Relaxed structures: SnSi2

In SnSi2, a fraction x of the Si atoms was replaced by Ge. Every composition used one cell of 12 atoms with 8 of these sites, and the atoms and the lattice relaxed.

SnSi2 (Cm), relaxed in PBEsol (GPAW):
{"group": "Cm", "cell": {"a": 17.887, "b": 4.101, "c": 8.207, "beta": 103.3}, "sites": [["Si", "2a", 0.0749, 0.5, 0.0543], ["Si", "2a", 0.0862, 0.5, 0.5237], ["Si", "2a", 0.1622, 0, 0.5662], ["Si", "2a", 0.2454, 0, 0.3851], ["Si", "2a", 0.3448, 0.5, 0.9241], ["Si", "2a", 0.4162, 0.5, 0.7167], ["Si", "2a", 0.422, 0.5, 0.2062], ["Si", "2a", 0.498, 0, 0.2519], ["Sn", "2a", 0.0027, 0.5, 0.746], ["Sn", "2a", 0.1611, 0, 0.0926], ["Sn", "2a", 0.2543, 0, 0.8654], ["Sn", "2a", 0.3323, 0.5, 0.4179]]}

SnSi2 (Cm), relaxed in PBE+D3(BJ) (CP2K):
{"group": "Cm", "cell": {"a": 17.93, "b": 4.109, "c": 8.225, "beta": 103.3}, "sites": [["Si", "2a", 0.0744, 0.5, 0.055], ["Si", "2a", 0.0863, 0.5, 0.5226], ["Si", "2a", 0.162, 0, 0.565], ["Si", "2a", 0.245, 0, 0.3856], ["Si", "2a", 0.3455, 0.5, 0.9244], ["Si", "2a", 0.416, 0.5, 0.7173], ["Si", "2a", 0.4223, 0.5, 0.2057], ["Si", "2a", 0.4981, 0, 0.2517], ["Sn", "2a", 0.0027, 0.5, 0.7461], ["Sn", "2a", 0.1608, 0, 0.093], ["Sn", "2a", 0.2545, 0, 0.8654], ["Sn", "2a", 0.3322, 0.5, 0.4181]]}

Sn4Si7Ge (Cm), relaxed in PBE+D3(BJ) (CP2K):
{"group": "Cm", "cell": {"a": 17.995, "b": 4.122, "c": 8.263, "beta": 103.27}, "sites": [["Ge", "2a", 0.1545, 0, 0.0752], ["Si", "2a", 0.0016, 0.5, 0.7463], ["Si", "2a", 0.0765, 0, 0.7889], ["Si", "2a", 0.0826, 0, 0.2865], ["Si", "2a", 0.2548, 0.5, 0.6151], ["Si", "2a", 0.338, 0.5, 0.4368], ["Si", "2a", 0.413, 0, 0.4778], ["Si", "2a", 0.4263, 0, 0.9444], ["Sn", "2a", 0.168, 0, 0.582], ["Sn", "2a", 0.2483, 0.5, 0.1362], ["Sn", "2a", 0.3401, 0.5, 0.9062], ["Sn", "2a", 0.4963, 0, 0.2545]]}

Sn4Si3Ge5 (Cm), relaxed in r2SCAN (VASP):
{"group": "Cm", "cell": {"a": 18.244, "b": 4.184, "c": 8.38, "beta": 103.4}, "sites": [["Ge", "2a", 0.0758, 0.5, 0.0542], ["Ge", "2a", 0.0862, 0.5, 0.5257], ["Ge", "2a", 0.2453, 0, 0.3849], ["Ge", "2a", 0.4155, 0.5, 0.7167], ["Ge", "2a", 0.4217, 0.5, 0.2047], ["Si", "2a", 0.1634, 0, 0.5695], ["Si", "2a", 0.3425, 0.5, 0.9218], ["Si", "2a", 0.4987, 0, 0.2511], ["Sn", "2a", 0.002, 0.5, 0.7474], ["Sn", "2a", 0.1622, 0, 0.0905], ["Sn", "2a", 0.2543, 0, 0.8659], ["Sn", "2a", 0.3323, 0.5, 0.4176]]}

Sn4Si3Ge5 (Cm), relaxed in PBE+D3(BJ) (CP2K):
{"group": "Cm", "cell": {"a": 18.275, "b": 4.196, "c": 8.4, "beta": 103.39}, "sites": [["Ge", "2a", 0.0754, 0.5, 0.0542], ["Ge", "2a", 0.0866, 0.5, 0.525], ["Ge", "2a", 0.2452, 0, 0.3854], ["Ge", "2a", 0.4153, 0.5, 0.7174], ["Ge", "2a", 0.4219, 0.5, 0.2045], ["Si", "2a", 0.1634, 0, 0.5699], ["Si", "2a", 0.3424, 0.5, 0.9222], ["Si", "2a", 0.4986, 0, 0.2512], ["Sn", "2a", 0.0021, 0.5, 0.7467], ["Sn", "2a", 0.1623, 0, 0.0904], ["Sn", "2a", 0.2545, 0, 0.8657], ["Sn", "2a", 0.3324, 0.5, 0.4176]]}

Sn2SiGe3 (Cm), relaxed in PBEsol (GPAW):
{"group": "Cm", "cell": {"a": 18.251, "b": 4.186, "c": 8.396, "beta": 103.35}, "sites": [["Ge", "2a", 0.0751, 0.5, 0.0541], ["Ge", "2a", 0.0869, 0.5, 0.5254], ["Ge", "2a", 0.2456, 0, 0.3843], ["Ge", "2a", 0.3419, 0.5, 0.9225], ["Ge", "2a", 0.4167, 0.5, 0.7136], ["Ge", "2a", 0.4227, 0.5, 0.2095], ["Si", "2a", 0.1633, 0, 0.5688], ["Si", "2a", 0.4989, 0, 0.2531], ["Sn", "2a", 0.0031, 0.5, 0.7464], ["Sn", "2a", 0.1616, 0, 0.091], ["Sn", "2a", 0.2517, 0, 0.864], ["Sn", "2a", 0.3325, 0.5, 0.4174]]}

Sn2SiGe3 (Cm), relaxed in PBE+D3(BJ) (CP2K):
{"group": "Cm", "cell": {"a": 18.352, "b": 4.209, "c": 8.444, "beta": 103.34}, "sites": [["Ge", "2a", 0.0746, 0.5, 0.0546], ["Ge", "2a", 0.0873, 0.5, 0.5245], ["Ge", "2a", 0.2453, 0, 0.3846], ["Ge", "2a", 0.3423, 0.5, 0.9229], ["Ge", "2a", 0.4166, 0.5, 0.7137], ["Ge", "2a", 0.4231, 0.5, 0.21], ["Si", "2a", 0.1633, 0, 0.568], ["Si", "2a", 0.499, 0, 0.2533], ["Sn", "2a", 0.0032, 0.5, 0.746], ["Sn", "2a", 0.1613, 0, 0.0911], ["Sn", "2a", 0.2516, 0, 0.8637], ["Sn", "2a", 0.3323, 0.5, 0.4176]]}

SnGe2 (Cm), relaxed in PBEsol (GPAW):
{"group": "Cm", "cell": {"a": 18.4, "b": 4.224, "c": 8.458, "beta": 103.3}, "sites": [["Ge", "2a", 0.077, 0.5, 0.0512], ["Ge", "2a", 0.0855, 0.5, 0.529], ["Ge", "2a", 0.1636, 0, 0.5716], ["Ge", "2a", 0.2465, 0, 0.3822], ["Ge", "2a", 0.3418, 0.5, 0.9213], ["Ge", "2a", 0.4164, 0.5, 0.7133], ["Ge", "2a", 0.4204, 0.5, 0.2066], ["Ge", "2a", 0.4984, 0, 0.2518], ["Sn", "2a", 0.0021, 0.5, 0.7475], ["Sn", "2a", 0.1625, 0, 0.0905], ["Sn", "2a", 0.2534, 0, 0.8679], ["Sn", "2a", 0.3324, 0.5, 0.4172]]}

SnGe2 (Cm), relaxed in PBE+D3(BJ) (CP2K):
{"group": "Cm", "cell": {"a": 18.519, "b": 4.255, "c": 8.516, "beta": 103.28}, "sites": [["Ge", "2a", 0.0017, 0.5, 0.7482], ["Ge", "2a", 0.0795, 0, 0.7934], ["Ge", "2a", 0.0836, 0, 0.2865], ["Ge", "2a", 0.1578, 0, 0.0785], ["Ge", "2a", 0.2537, 0.5, 0.6178], ["Ge", "2a", 0.3364, 0.5, 0.4289], ["Ge", "2a", 0.4144, 0, 0.4715], ["Ge", "2a", 0.4232, 0, 0.9485], ["Sn", "2a", 0.1677, 0, 0.5826], ["Sn", "2a", 0.2465, 0.5, 0.1321], ["Sn", "2a", 0.3376, 0.5, 0.9094], ["Sn", "2a", 0.4978, 0, 0.2526]]}
